Relaxed structures: HfSnO4

In HfSnO4, a fraction x of the Sn atoms was replaced by Ge. Every composition used one cell of 12 atoms with 2 of these sites, and the atoms and the lattice relaxed.

HfSnO4 (I-4m2), relaxed in r2SCAN+D3(BJ) (our DFT code):
{"group": "I-4m2", "cell": {"a": 3.956, "c": 10.587}, "sites": [["Hf", "2a", 0, 0, 0], ["O", "4e", 0, 0, 0.2023], ["O", "4f", 0, 0.5, 0.0519], ["Sn", "2c", 0, 0.5, 0.25]]}

HfSnO4 (I-4m2), relaxed in vdW-DF (SIESTA):
{"group": "I-4m2", "cell": {"a": 4.043, "c": 10.996}, "sites": [["Hf", "2a", 0, 0, 0], ["O", "4e", 0, 0, 0.1963], ["O", "4f", 0, 0.5, 0.0503], ["Sn", "2c", 0, 0.5, 0.25]]}

Hf2SnGeO8 (C222), relaxed in PBEsol (our DFT code):
{"group": "C222", "cell": {"a": 5.49, "b": 10.395, "c": 5.502}, "sites": [["Ge", "2c", 0, 0.5, 0.5], ["Hf", "4k", 0.25, 0.25, 0.7443], ["O", "4g", 0, 0.1976, 0], ["O", "4h", 0, 0.3119, 0.5], ["O", "8l", 0.2414, 0.4569, 0.7388], ["Sn", "2a", 0, 0, 0]]}

Hf2SnGeO8 (C222), relaxed in r2SCAN+D3(BJ) (our DFT code):
{"group": "C222", "cell": {"a": 5.486, "b": 10.305, "c": 5.498}, "sites": [["Ge", "2c", 0, 0.5, 0.5], ["Hf", "4k", 0.25, 0.25, 0.7441], ["O", "4g", 0, 0.198, 0], ["O", "4h", 0, 0.312, 0.5], ["O", "8l", 0.2413, 0.4591, 0.7387], ["Sn", "2a", 0, 0, 0]]}

Hf2SnGeO8 (C222), relaxed in vdW-DF (SIESTA):
{"group": "C222", "cell": {"a": 5.614, "b": 10.691, "c": 5.628}, "sites": [["Ge", "2c", 0, 0.5, 0.5], ["Hf", "4k", 0.25, 0.25, 0.7441], ["O", "4g", 0, 0.1986, 0], ["O", "4h", 0, 0.3078, 0.5], ["O", "8l", 0.2409, 0.453, 0.7383], ["Sn", "2a", 0, 0, 0]]}

HfGeO4 (I-4m2), relaxed in r2SCAN+D3(BJ) (our DFT code):
{"group": "I-4m2", "cell": {"a": 3.809, "c": 10.059}, "sites": [["Ge", "2c", 0, 0.5, 0.25], ["Hf", "2a", 0, 0, 0], ["O", "4e", 0, 0, 0.2141], ["O", "4f", 0, 0.5, 0.0638]]}

HfGeO4 (started in I-4m2), relaxed in vdW-DF (SIESTA):
{"group": "F222", "cell": {"a": 5.53, "b": 5.532, "c": 10.371}, "sites": [["Ge", "4d", 0.25, 0.25, 0.75], ["Hf", "4a", 0, 0, 0], ["O", "8g", 0, 0, 0.2087], ["O", "8h", 0.25, 0.25, 0.5607]]}
